Relaxed structures: PdAgCu4Sn2

One point defect at a time was put into PdAgCu4Sn2: Pd-on-Ag antisite; Sn vacancy (site 2 of 2). The perfect cell has 32 atoms. Its lattice was held, and the atoms relaxed.

PdAgCu4Sn2 (Pm), relaxed in r2SCAN:
{"group": "Pm", "cell": {"a": 4.787, "b": 4.412, "c": 5.759, "beta": 90.38}, "sites": [["Ag", "1a", 0.3094, 0, 0.4924], ["Cu", "1a", 0.8351, 0, 0.2392], ["Cu", "1b", 0.1492, 0.5, 0.2231], ["Cu", "1b", 0.175, 0.5, 0.769], ["Cu", "1b", 0.672, 0.5, 0.0142], ["Pd", "1a", 0.8262, 0, 0.7626], ["Sn", "1a", 0.3305, 0, 0.9994], ["Sn", "1b", 0.7026, 0.5, 0.5001]]}

PdAgCu4Sn2 (Pm), relaxed in PBEsol:
{"group": "Pm", "cell": {"a": 4.771, "b": 4.387, "c": 5.692, "beta": 90.39}, "sites": [["Ag", "1b", 0.3099, 0.5, 0.493], ["Cu", "1a", 0.1502, 0, 0.2273], ["Cu", "1a", 0.1727, 0, 0.7668], ["Cu", "1a", 0.6759, 0, 0.0121], ["Cu", "1b", 0.8367, 0.5, 0.2406], ["Pd", "1b", 0.8273, 0.5, 0.7613], ["Sn", "1a", 0.6949, 0, 0.4994], ["Sn", "1b", 0.3325, 0.5, 0.9994]]}

A neutral Pd-on-Ag antisite in PdAgCu4Sn2 (Pm), 32-atom cell, relaxed in r2SCAN:
32
Lattice="4.7683 4.4121 -5.7426 4.7683 -4.4121 -5.7426 -4.8047 4.4121 -5.7754" pbc="T T T"
Pd 3.907 4.412 -15.859
Sn 3.275 2.21 -14.385
Cu 3.978 4.412 -12.926
Cu 5.471 2.214 -12.85
Cu 3.187 2.216 -11.608
Sn 1.537 4.412 -11.499
Sn 1.538 0 -11.441
Pd 3.961 0 -10.216
Cu 5.575 2.222 -10.209
Cu 0.811 2.198 -10.115
Pd -0.869 4.412 -10.119
Pd 3.915 4.412 -10.131
Cu 0.811 6.626 -10.115
Sn 3.318 -2.153 -8.63
Pd 1.557 0 -8.572
Ag 6.205 0 -8.569
Sn -1.493 2.202 -8.643
Sn 3.318 2.153 -8.63
Ag 1.476 4.412 -8.587
Cu -0.815 4.412 -7.177
Cu 3.973 0 -7.087
Cu 0.703 2.198 -7.107
Cu 3.967 4.412 -7.125
Cu 5.469 -2.218 -6.994
Cu 5.469 2.218 -6.994
Cu -1.581 2.197 -5.865
Cu 3.206 -2.204 -5.806
Sn 1.561 0 -5.802
Cu 3.206 2.204 -5.806
Sn 1.584 4.412 -5.761
Cu 0.807 2.19 -4.467
Ag 1.452 0 -2.818

A neutral Pd-on-Ag antisite in PdAgCu4Sn2 (Pm), 32-atom cell, relaxed in PBEsol:
32
Lattice="4.7527 4.3872 -5.6757 4.7527 -4.3872 -5.6757 -4.79 4.3872 -5.709" pbc="T T T"
Pd 3.898 4.387 -15.673
Sn 3.234 2.198 -14.215
Cu 3.971 4.387 -12.778
Cu 5.452 2.201 -12.711
Cu 3.192 2.203 -11.457
Sn 1.543 4.387 -11.367
Sn 1.543 0 -11.314
Pd 3.95 0 -10.082
Cu 5.552 2.208 -10.069
Cu 0.79 2.186 -9.997
Pd -0.86 4.387 -10
Pd 3.909 4.387 -10.004
Cu 0.79 6.588 -9.997
Sn 3.271 -2.146 -8.528
Pd 1.539 0 -8.479
Ag 6.192 0 -8.473
Sn 3.271 2.146 -8.528
Sn -1.519 2.19 -8.539
Ag 1.471 4.387 -8.491
Cu -0.805 4.387 -7.098
Cu 3.96 4.387 -7.052
Cu 3.966 0 -7.02
Cu 0.699 2.186 -7.035
Cu 5.458 -2.204 -6.943
Cu 5.458 2.204 -6.943
Cu -1.561 2.185 -5.781
Cu 3.213 -2.193 -5.733
Sn 1.567 0 -5.729
Cu 3.213 2.193 -5.733
Sn 1.586 4.387 -5.692
Cu 0.799 2.179 -4.393
Ag 1.455 0 -2.79

A neutral Sn vacancy (site 2 of 2) in PdAgCu4Sn2 (Pm), 32-atom cell, relaxed in r2SCAN:
31
Lattice="4.7683 4.4121 -5.7426 4.7683 -4.4121 -5.7426 -4.8047 4.4121 -5.7754" pbc="T T T"
Pd 3.846 4.412 -15.925
Sn 3.358 2.192 -14.364
Cu 3.995 4.412 -12.862
Cu 5.475 2.217 -12.718
Cu 3.161 2.165 -11.573
Sn 6.278 0 -11.479
Sn 1.586 4.412 -11.494
Cu 0.791 2.09 -10.36
Cu 0.791 6.734 -10.36
Pd -0.856 4.412 -10.206
Pd 3.882 0 -10.132
Cu 5.625 2.218 -10.071
Pd 3.983 4.412 -10.053
Ag 1.404 0 -8.72
Sn 3.257 2.198 -8.665
Ag 6.232 0 -8.554
Sn -1.41 2.22 -8.621
Ag 1.398 4.412 -8.589
Cu 5.495 -2.217 -7.101
Cu 3.945 0 -7.143
Cu 5.495 2.217 -7.101
Cu -0.871 4.412 -7.082
Cu 4.028 4.412 -7.068
Cu 0.706 2.195 -6.975
Cu 3.239 -2.226 -5.864
Cu 3.239 2.226 -5.864
Cu -1.608 2.247 -5.83
Sn 1.57 0 -5.732
Cu 0.857 2.194 -4.328
Sn -1.512 2.214 -2.922
Ag 1.542 0 -2.646

A neutral Sn vacancy (site 2 of 2) in PdAgCu4Sn2 (Pm), 32-atom cell, relaxed in PBEsol:
31
Lattice="4.7527 4.3872 -5.6757 4.7527 -4.3872 -5.6757 -4.79 4.3872 -5.709" pbc="T T T"
Pd 3.844 4.387 -15.735
Cu 3.984 4.387 -12.72
Cu 5.46 2.207 -12.596
Cu 3.16 2.15 -11.432
Sn 1.592 4.387 -11.363
Sn 6.267 0 -11.346
Cu 0.791 2.082 -10.219
Cu 0.791 6.692 -10.219
Pd -0.842 4.387 -10.087
Pd 3.874 0 -10.001
Cu 5.584 2.203 -9.948
Pd 3.974 4.387 -9.938
Ag 1.403 0 -8.614
Sn 3.213 2.19 -8.556
Ag 6.22 0 -8.459
Sn -1.436 2.208 -8.526
Ag 1.394 4.387 -8.491
Sn -1.436 6.567 -8.526
Cu 3.946 0 -7.073
Cu 5.479 -2.208 -7.026
Cu 5.479 2.208 -7.026
Cu -0.869 4.387 -7.003
Cu 4.024 4.387 -6.996
Cu 0.708 2.181 -6.92
Cu 3.236 -2.212 -5.783
Cu -1.592 2.237 -5.756
Cu 3.236 2.212 -5.783
Sn 1.577 0 -5.665
Cu 0.831 2.184 -4.272
Sn -1.54 2.198 -2.881
Ag 1.541 0 -2.631
